Relaxed structures: Cs2RbGaF6

One point defect at a time was put into Cs2RbGaF6: Rb vacancy; Cs-on-Rb antisite; Rb-on-Cs antisite. The perfect cell has 40 atoms. Its lattice was held, and the atoms relaxed.

Cs2RbGaF6 (Fm-3m), relaxed in r2SCAN:
{"group": "Fm-3m", "cell": {"a": 9.155}, "sites": [["Cs", "8c", 0.25, 0.25, 0.25], ["F", "24e", 0, 0, 0.2922], ["Ga", "4b", 0, 0, 0.5], ["Rb", "4a", 0, 0, 0]]}

Cs2RbGaF6 (Fm-3m), relaxed in PBEsol:
{"group": "Fm-3m", "cell": {"a": 9.126}, "sites": [["Cs", "8c", 0.25, 0.25, 0.25], ["F", "24e", 0, 0, 0.2906], ["Ga", "4b", 0, 0, 0.5], ["Rb", "4a", 0, 0, 0]]}

Cs2RbGaF6 (Fm-3m), relaxed in r2SCAN+D3(BJ):
{"group": "Fm-3m", "cell": {"a": 9.114}, "sites": [["Cs", "8c", 0.25, 0.25, 0.25], ["F", "24e", 0, 0, 0.2916], ["Ga", "4b", 0, 0, 0.5], ["Rb", "4a", 0, 0, 0]]}

A neutral Rb vacancy in Cs2RbGaF6 (Fm-3m), 40-atom cell, spin-polarized, relaxed in r2SCAN:
39
Lattice="0 0 9.1546 9.1546 0 0 0 9.1546 0" pbc="T T T"
F 7.256 4.584 0.004
F 4.575 7.253 0.006
F 4.583 0.013 1.895
F 0.015 4.574 1.894
Cs 6.999 2.171 2.149
Cs 2.184 2.168 2.16
Cs 2.183 6.968 2.168
Cs 6.99 6.993 2.151
F 4.513 4.509 2.679
F 0.007 9.15 2.679
F 6.451 4.239 4.517
F 4.917 6.447 4.496
F 7.258 0.098 4.565
F 0.104 1.898 4.567
F 4.242 2.705 4.643
Rb 0.002 4.576 4.57
Ga 4.58 4.576 4.57
F 2.709 4.913 4.623
F 9.055 7.254 4.573
F 1.902 9.054 4.574
Ga 0.002 9.153 4.57
Rb 4.58 9.153 4.57
F 9.152 0.002 6.461
F 4.647 4.643 6.46
Cs 2.17 2.159 6.988
Cs 6.977 2.184 6.971
Cs 2.16 6.981 6.991
Cs 6.975 6.984 6.98
F 9.145 4.578 7.245
F 4.577 9.139 7.245
F 4.585 1.899 9.134
F 9.15 2.685 9.145
Ga 0.002 4.576 9.147
F 1.903 4.568 9.135
Rb 4.58 4.576 9.147
F 0.009 6.467 9.149
F 6.471 9.149 9.143
Ga 4.58 9.153 9.147
F 2.689 0.003 9.15

A neutral Rb vacancy in Cs2RbGaF6 (Fm-3m), 40-atom cell, spin-polarized, relaxed in PBEsol:
39
Lattice="0 0 9.1263 9.1263 0 0 0 9.1263 0" pbc="T T T"
F 0.019 6.462 0.008
F 2.665 9.117 0.018
F 7.222 4.578 0.1
F 4.571 7.218 0.095
F 4.589 0.099 1.901
F 0.112 4.549 1.9
Cs 2.156 2.125 2.12
Cs 7.028 2.13 2.099
Cs 7.016 7.022 2.117
Cs 2.183 6.94 2.173
F 4.277 4.353 2.684
F 0.021 9.107 2.656
F 6.42 4.159 4.329
F 4.933 6.419 4.296
F 7.223 0.141 4.54
F 0.145 1.904 4.539
Rb 0.002 4.562 4.556
Ga 4.566 4.562 4.556
F 8.987 7.219 4.572
F 1.908 8.982 4.571
Ga 0.002 9.125 4.556
Rb 4.566 9.125 4.556
F 4.198 2.705 4.815
F 2.711 4.965 4.782
F 4.854 4.771 6.427
F 9.11 0.017 6.455
Cs 6.948 2.183 6.938
Cs 2.115 2.101 6.994
Cs 2.103 6.994 7.013
Cs 6.975 6.999 6.991
F 9.019 4.575 7.211
F 4.542 9.024 7.21
F 4.56 1.906 9.016
F 1.909 4.546 9.011
F 6.466 0.006 9.093
F 9.112 2.661 9.104
Ga 0.002 4.562 9.119
Rb 4.566 4.562 9.119
Ga 4.566 9.125 9.119

A neutral Cs-on-Rb antisite in Cs2RbGaF6 (Fm-3m), 40-atom cell, relaxed in r2SCAN:
{"group": "Pm-3m", "cell": {"a": 9.155}, "sites": [["Cs", "1a", 0, 0, 0], ["Cs", "8g", 0.2512, 0.2512, 0.2512], ["F", "6e", 0, 0, 0.2959], ["F", "6f", 0.2923, 0.5, 0.5], ["F", "12h", 0, 0.2086, 0.5], ["Ga", "1b", 0.5, 0.5, 0.5], ["Ga", "3d", 0, 0, 0.5], ["Rb", "3c", 0, 0.5, 0.5]]}

A neutral Cs-on-Rb antisite in Cs2RbGaF6 (Fm-3m), 40-atom cell, relaxed in PBEsol:
{"group": "Pm-3m", "cell": {"a": 9.126}, "sites": [["Cs", "1a", 0, 0, 0], ["Cs", "8g", 0.2512, 0.2512, 0.2512], ["F", "6e", 0, 0, 0.2942], ["F", "6f", 0.2907, 0.5, 0.5], ["F", "12h", 0, 0.2101, 0.5], ["Ga", "1b", 0.5, 0.5, 0.5], ["Ga", "3d", 0, 0, 0.5], ["Rb", "3c", 0, 0.5, 0.5]]}

A neutral Cs-on-Rb antisite in Cs2RbGaF6 (Fm-3m), 40-atom cell, relaxed in r2SCAN+D3(BJ):
{"group": "Pm-3m", "cell": {"a": 9.114}, "sites": [["Cs", "1a", 0, 0, 0], ["Cs", "8g", 0.2512, 0.2512, 0.2512], ["F", "6e", 0, 0, 0.2954], ["F", "6f", 0.2917, 0.5, 0.5], ["F", "12h", 0, 0.2092, 0.5], ["Ga", "1b", 0.5, 0.5, 0.5], ["Ga", "3d", 0, 0, 0.5], ["Rb", "3c", 0, 0.5, 0.5]]}

A neutral Rb-on-Cs antisite in Cs2RbGaF6 (Fm-3m), 40-atom cell, relaxed in r2SCAN:
{"group": "P-43m", "cell": {"a": 9.155}, "sites": [["Cs", "1b", 0.5, 0.5, 0.5], ["Cs", "3c", 0, 0.5, 0.5], ["Cs", "3d", 0, 0, 0.5], ["F", "12i", 0.0403, 0.2474, 0.2474], ["F", "12i", 0.2485, 0.2485, 0.456], ["Ga", "4e", 0.2479, 0.2479, 0.2479], ["Rb", "1a", 0, 0, 0], ["Rb", "4e", 0.2509, 0.2509, 0.7491]]}

A neutral Rb-on-Cs antisite in Cs2RbGaF6 (Fm-3m), 40-atom cell, relaxed in PBEsol:
{"group": "P-43m", "cell": {"a": 9.126}, "sites": [["Cs", "1b", 0.5, 0.5, 0.5], ["Cs", "3c", 0, 0.5, 0.5], ["Cs", "3d", 0, 0, 0.5], ["F", "12i", 0.0391, 0.2479, 0.2479], ["F", "12i", 0.2488, 0.2488, 0.4579], ["Ga", "4e", 0.2483, 0.2483, 0.2483], ["Rb", "1a", 0, 0, 0], ["Rb", "4e", 0.2507, 0.2507, 0.7493]]}

A neutral Rb-on-Cs antisite in Cs2RbGaF6 (Fm-3m), 40-atom cell, relaxed in r2SCAN+D3(BJ):
{"group": "P-43m", "cell": {"a": 9.114}, "sites": [["Cs", "1b", 0.5, 0.5, 0.5], ["Cs", "3c", 0, 0.5, 0.5], ["Cs", "3d", 0, 0, 0.5], ["F", "12i", 0.0396, 0.2473, 0.2473], ["F", "12i", 0.2484, 0.2484, 0.4565], ["Ga", "4e", 0.2478, 0.2478, 0.2478], ["Rb", "1a", 0, 0, 0], ["Rb", "4e", 0.2511, 0.2511, 0.7489]]}
